MgCdW2O6 (R3)

This crystal was built from MgCdSn2O6 (R3; itself made from CdSnO3 by substitution) by replacing Sn by W.

How was it computed?
We optimised the atoms and lattice with plane-wave PBE in GPAW, keeping the symmetry. For comparison we relaxed it with the machine-learned potential PET-MAD-S 1.6.

Computing times, on virtual CPUs of a shared server
Method | k-points | One run
PBE (GPAW) | 7×7×7 | 3 min on 8 CPUs
PET-MAD-S 1.6 | n/a | under 1 s on 1 CPU
One run is the wall time to compute the 10-atom cell from scratch, at fixed geometry with those k-points, plus any analysis of its bands, orbitals and charges, which differs between methods.

The density of states is a broadened average over interpolated bands, and can be 20% or more from the value at the Fermi level itself.

Where are the atoms?
The crystal is trigonal (R3). Its primitive cell in extended XYZ format, in Å:
10
Lattice="2.515 1.4521 5.3609 -2.515 1.4521 5.3609 0 -2.9041 5.3609" pbc="T T T"
O 1.008 -1.632 6.761
O -0.804 -1.48 9.284
O 1.684 0.043 9.284
O -1.917 -0.057 6.761
O 0.909 1.689 6.761
O -0.879 1.436 9.284
Mg 0 0 10.431
Cd 0 0 5.713
W 0 0 2.616
W 0 0 13.52

What is known of its stability?
At 0 K, PET-MAD-S 1.6 finds it unstable, with imaginary vibration at the zone centre (down to 173i cm⁻¹).

What does the calculation predict?
Property | PBE | PET-MAD-S 1.6
Formation energy (eV/atom) | −1.705 | n/a
Volume per atom (Å³) | 11.75 | 11.26
Density of states at E_F (states/eV per atom) | 0.54 | n/a

It has no band gap in PBE, and the states at the Fermi level are mainly W d and O p.